Relaxed structures: SnSi2Ge3

One point defect at a time was put into SnSi2Ge3: Sn-on-Si antisite (site 2 of 2); Ge vacancy (next to 3 Si and 1 Sn); Sn-on-Ge antisite (next to 1 Si and 3 Sn). The perfect cell has 24 atoms. Its lattice was held, and the atoms relaxed.

SnSi2Ge3 (P21), relaxed in r2SCAN (our DFT code):
{"group": "P2_1", "cell": {"a": 4.03, "b": 6.651, "c": 10.733, "beta": 100.82}, "sites": [["Ge", "2a", 0.1028, 0.4897, 0.2055], ["Ge", "2a", 0.2124, 0.0179, 0.4246], ["Ge", "2a", 0.4457, 0.4927, 0.8916], ["Si", "2a", 0.1047, 0.1239, 0.2094], ["Si", "2a", 0.4472, 0.1217, 0.8945], ["Sn", "2a", 0.22, 0.629, 0.4401]]}

SnSi2Ge3 (P21), relaxed in PBEsol (our DFT code):
{"group": "P2_1", "cell": {"a": 4.024, "b": 6.631, "c": 10.721, "beta": 100.82}, "sites": [["Ge", "2a", 0.1023, 0.5102, 0.2047], ["Ge", "2a", 0.2119, 0.9814, 0.424], ["Ge", "2a", 0.4458, 0.5075, 0.8916], ["Si", "2a", 0.1043, 0.8762, 0.2086], ["Si", "2a", 0.4474, 0.8781, 0.8947], ["Sn", "2a", 0.2197, 0.3715, 0.4392]]}

SnSi2Ge3 (P21), relaxed in LDA (CP2K):
{"group": "P2_1", "cell": {"a": 3.976, "b": 6.562, "c": 10.571, "beta": 100.84}, "sites": [["Ge", "2a", 0.103, 0.5098, 0.2061], ["Ge", "2a", 0.2129, 0.983, 0.426], ["Ge", "2a", 0.4456, 0.5071, 0.8912], ["Si", "2a", 0.105, 0.876, 0.2099], ["Si", "2a", 0.4472, 0.878, 0.8943], ["Sn", "2a", 0.2201, 0.3711, 0.4401]]}

A neutral Sn-on-Si antisite (site 2 of 2) in SnSi2Ge3 (P21), 24-atom cell, relaxed in r2SCAN (our DFT code):
24
Lattice="-4.0303 0 6.6513 -4.0303 0 -6.6513 -2.0152 -10.5425 0" pbc="T T T"
Sn -6.045 -5.881 -4.111
Si -4.028 -2.202 -4.143
Ge -4.01 -4.467 -3.434
Ge -6.047 -8.393 -3.278
Ge -6.051 -1.157 -3.266
Sn -4.045 -4.621 -0.858
Si -6.046 -8.359 -0.835
Sn -8.038 -4.583 -0.849
Si -2.036 -1.16 -0.803
Si -6.026 -1.125 -0.808
Ge -6.048 -6.075 -0.171
Ge -2.005 -5.887 -0.027
Ge -7.957 -9.468 0.084
Ge -4.134 -9.485 0.078
Ge -4.05 -2.192 0.077
Ge -8.043 -2.132 0.082
Sn -6.047 -5.882 2.404
Si -8.054 -9.459 2.508
Si -4.038 -9.46 2.502
Si -4.034 -2.217 2.506
Ge -6.046 -8.362 3.237
Ge -4.053 -4.475 3.224
Ge -6.042 -1.157 3.39
Sn -6.045 -8.311 5.818

A neutral Sn-on-Si antisite (site 2 of 2) in SnSi2Ge3 (P21), 24-atom cell, relaxed in PBEsol (our DFT code):
24
Lattice="-4.0241 0 6.6305 -4.0241 0 -6.6305 -2.0121 -10.5308 0" pbc="T T T"
Sn -6.04 -5.88 -4.076
Si -4.022 -2.189 -4.13
Ge -3.998 -4.456 -3.432
Ge -6.039 -8.393 -3.268
Ge -6.042 -1.157 -3.255
Sn -4.032 -4.61 -0.856
Si -6.037 -8.358 -0.834
Sn -8.028 -4.568 -0.838
Si -2.034 -1.162 -0.802
Si -6.016 -1.124 -0.809
Ge -6.036 -6.073 -0.192
Ge -2.001 -5.887 -0.013
Ge -7.943 -9.46 0.087
Ge -4.128 -9.479 0.079
Ge -4.045 -2.186 0.077
Ge -8.03 -2.119 0.082
Sn -6.037 -5.881 2.383
Si -8.044 -9.451 2.502
Si -4.032 -9.453 2.495
Si -4.029 -2.206 2.497
Ge -6.036 -8.354 3.222
Ge -4.055 -4.462 3.214
Ge -6.033 -1.156 3.381
Sn -6.035 -8.307 5.8

A neutral Sn-on-Si antisite (site 2 of 2) in SnSi2Ge3 (P21), 24-atom cell, relaxed in LDA (CP2K):
24
Lattice="-3.9764 0 6.5619 -3.9764 0 -6.5619 -1.9882 -10.3819 0" pbc="T T T"
Sn -5.965 -5.789 -4.058
Si -3.974 -2.174 -4.089
Ge -3.957 -4.415 -3.382
Ge -5.966 -8.256 -3.234
Ge -5.969 -1.143 -3.225
Si -5.965 -8.222 -0.824
Sn -3.989 -4.554 -0.846
Sn -7.934 -4.517 -0.837
Si -5.946 -1.111 -0.801
Si -2.008 -1.144 -0.795
Ge -5.967 -5.965 -0.16
Ge -1.979 -5.794 -0.024
Ge -7.856 -9.317 0.079
Ge -4.072 -9.334 0.073
Ge -3.995 -2.167 0.072
Ge -7.936 -2.108 0.076
Sn -5.966 -5.793 2.375
Si -7.949 -9.311 2.474
Si -3.982 -9.312 2.468
Si -3.98 -2.188 2.47
Ge -5.964 -8.228 3.2
Ge -3.998 -4.421 3.186
Ge -5.962 -1.142 3.342
Sn -5.963 -8.179 5.739

A neutral Ge vacancy (next to 3 Si and 1 Sn) in SnSi2Ge3 (P21), 24-atom cell, relaxed in r2SCAN (our DFT code):
23
Lattice="-4.0303 0 6.6513 -4.0303 0 -6.6513 -2.0152 -10.5425 0" pbc="T T T"
Si -4.017 -2.153 -4.157
Sn -6.052 -5.737 -4.116
Ge -3.767 -4.486 -3.446
Ge -6.046 -8.247 -3.304
Ge -6.062 -1.047 -3.331
Si -6.037 -8.244 -0.861
Si -6.065 -1.028 -0.868
Si -1.998 -1.043 -0.877
Sn -7.984 -4.615 -0.803
Sn -4.109 -4.584 -0.807
Ge -8.117 -9.284 -0.102
Ge -3.968 -9.302 -0.097
Ge -2.025 -5.922 -0.037
Ge -8.057 -2.1 0.048
Ge -4.037 -2.06 0.041
Ge -6.037 -6.106 0.316
Si -8.136 -9.278 2.359
Si -3.95 -9.31 2.364
Si -4.051 -2.163 2.483
Sn -6.034 -7.825 2.952
Ge -4.299 -4.494 3.207
Ge -6.032 -1 3.303
Si -6.047 -8.095 5.665

A neutral Ge vacancy (next to 3 Si and 1 Sn) in SnSi2Ge3 (P21), 24-atom cell, relaxed in PBEsol (our DFT code):
23
Lattice="-4.0241 0 6.6305 -4.0241 0 -6.6305 -2.0121 -10.5308 0" pbc="T T T"
Si -3.992 -2.192 -4.166
Sn -6.055 -5.674 -4.039
Ge -3.575 -4.57 -3.581
Ge -6.046 -1.097 -3.333
Ge -6.042 -8.211 -3.244
Sn -7.971 -4.597 -0.905
Sn -4.104 -4.577 -0.916
Si -6.045 -1.013 -0.874
Si -2.001 -1.026 -0.884
Si -6.027 -8.157 -0.791
Ge -8.09 -9.259 -0.068
Ge -3.973 -9.278 -0.058
Ge -2.021 -5.898 -0.007
Ge -8.041 -2.089 0.021
Ge -4.03 -2.066 0.016
Ge -6.029 -5.992 0.454
Si -8.134 -9.259 2.386
Si -3.932 -9.325 2.395
Si -4.06 -2.204 2.456
Sn -6.015 -7.842 3.019
Ge -4.495 -4.575 3.067
Ge -6.022 -1.007 3.282
Si -6.036 -8.086 5.7

A neutral Ge vacancy (next to 3 Si and 1 Sn) in SnSi2Ge3 (P21), 24-atom cell, relaxed in LDA (CP2K):
23
Lattice="-3.9764 0 6.5619 -3.9764 0 -6.5619 -1.9882 -10.3819 0" pbc="T T T"
Si -3.953 -2.144 -4.109
Sn -5.976 -5.636 -4.038
Ge -3.643 -4.476 -3.447
Ge -5.982 -1.057 -3.292
Ge -5.966 -8.109 -3.246
Si -5.98 -1.01 -0.862
Si -1.974 -1.021 -0.87
Si -5.955 -8.081 -0.829
Sn -7.889 -4.538 -0.826
Sn -4.044 -4.515 -0.835
Ge -8 -9.133 -0.091
Ge -3.92 -9.149 -0.082
Ge -1.998 -5.813 -0.012
Ge -7.949 -2.071 0.036
Ge -3.982 -2.04 0.028
Ge -5.959 -5.953 0.349
Si -3.904 -9.169 2.347
Si -8.016 -9.12 2.339
Si -4.007 -2.165 2.442
Sn -5.946 -7.686 2.949
Ge -4.324 -4.49 3.125
Ge -5.947 -0.987 3.252
Si -5.964 -7.963 5.605

A neutral Sn-on-Ge antisite (next to 1 Si and 3 Sn) in SnSi2Ge3 (P21), 24-atom cell, relaxed in r2SCAN (our DFT code):
24
Lattice="-4.0303 0 6.6513 -4.0303 0 -6.6513 -2.0152 -10.5425 0" pbc="T T T"
Sn -6.045 -5.902 -4.174
Si -4.028 -2.197 -4.152
Ge -4.037 -4.455 -3.437
Ge -6.044 -8.404 -3.305
Ge -6.049 -1.147 -3.28
Si -6.047 -8.486 -0.887
Sn -8.129 -4.567 -0.877
Sn -3.961 -4.55 -0.864
Si -6.063 -1.132 -0.817
Si -1.997 -1.095 -0.814
Sn -6.044 -6.096 -0.116
Ge -2.015 -6.057 -0.113
Ge -8.073 -9.437 0.04
Ge -4.019 -9.415 0.046
Ge -8.074 -2.147 0.077
Ge -4.016 -2.11 0.069
Si -8.047 -9.44 2.5
Si -4.043 -9.439 2.505
Si -4.032 -2.195 2.492
Sn -6.048 -5.911 2.589
Ge -4.026 -4.456 3.202
Ge -6.046 -8.397 3.423
Ge -6.042 -1.141 3.374
Si -6.045 -8.335 5.845

A neutral Sn-on-Ge antisite (next to 1 Si and 3 Sn) in SnSi2Ge3 (P21), 24-atom cell, relaxed in PBEsol (our DFT code):
24
Lattice="-4.0241 0 6.6305 -4.0241 0 -6.6305 -2.0121 -10.5308 0" pbc="T T T"
Sn -6.034 -5.906 -4.159
Si -4.023 -2.184 -4.137
Ge -4.035 -4.443 -3.428
Ge -6.035 -8.404 -3.298
Ge -6.039 -1.145 -3.268
Si -6.038 -8.49 -0.887
Sn -8.115 -4.551 -0.878
Sn -3.953 -4.531 -0.853
Si -6.055 -1.129 -0.817
Si -1.991 -1.091 -0.813
Sn -6.035 -6.1 -0.118
Ge -2.008 -6.059 -0.119
Ge -8.061 -9.427 0.043
Ge -4.012 -9.403 0.05
Ge -8.061 -2.136 0.078
Ge -4.01 -2.09 0.069
Si -8.034 -9.432 2.492
Si -4.038 -9.43 2.496
Si -4.026 -2.18 2.484
Sn -6.043 -5.915 2.591
Ge -4.019 -4.445 3.179
Ge -6.038 -8.4 3.414
Ge -6.033 -1.141 3.366
Si -6.035 -8.336 5.83

A neutral Sn-on-Ge antisite (next to 1 Si and 3 Sn) in SnSi2Ge3 (P21), 24-atom cell, relaxed in LDA (CP2K):
24
Lattice="-3.9764 0 6.5619 -3.9764 0 -6.5619 -1.9882 -10.3819 0" pbc="T T T"
Sn -5.963 -5.812 -4.115
Si -3.975 -2.17 -4.097
Ge -3.981 -4.404 -3.385
Ge -5.963 -8.27 -3.262
Ge -5.967 -1.134 -3.237
Si -5.966 -8.341 -0.873
Sn -8.017 -4.502 -0.865
Sn -3.91 -4.485 -0.852
Si -5.982 -1.116 -0.808
Si -1.971 -1.081 -0.805
Sn -5.963 -5.983 -0.109
Ge -1.987 -5.951 -0.103
Ge -7.965 -9.288 0.039
Ge -3.966 -9.266 0.046
Ge -7.966 -2.122 0.073
Ge -3.963 -2.084 0.066
Si -7.94 -9.294 2.465
Si -3.989 -9.293 2.47
Sn -5.967 -5.823 2.544
Si -3.978 -2.167 2.458
Ge -3.973 -4.404 3.165
Ge -5.962 -1.128 3.328
Ge -5.966 -8.263 3.373
Si -5.964 -8.202 5.766
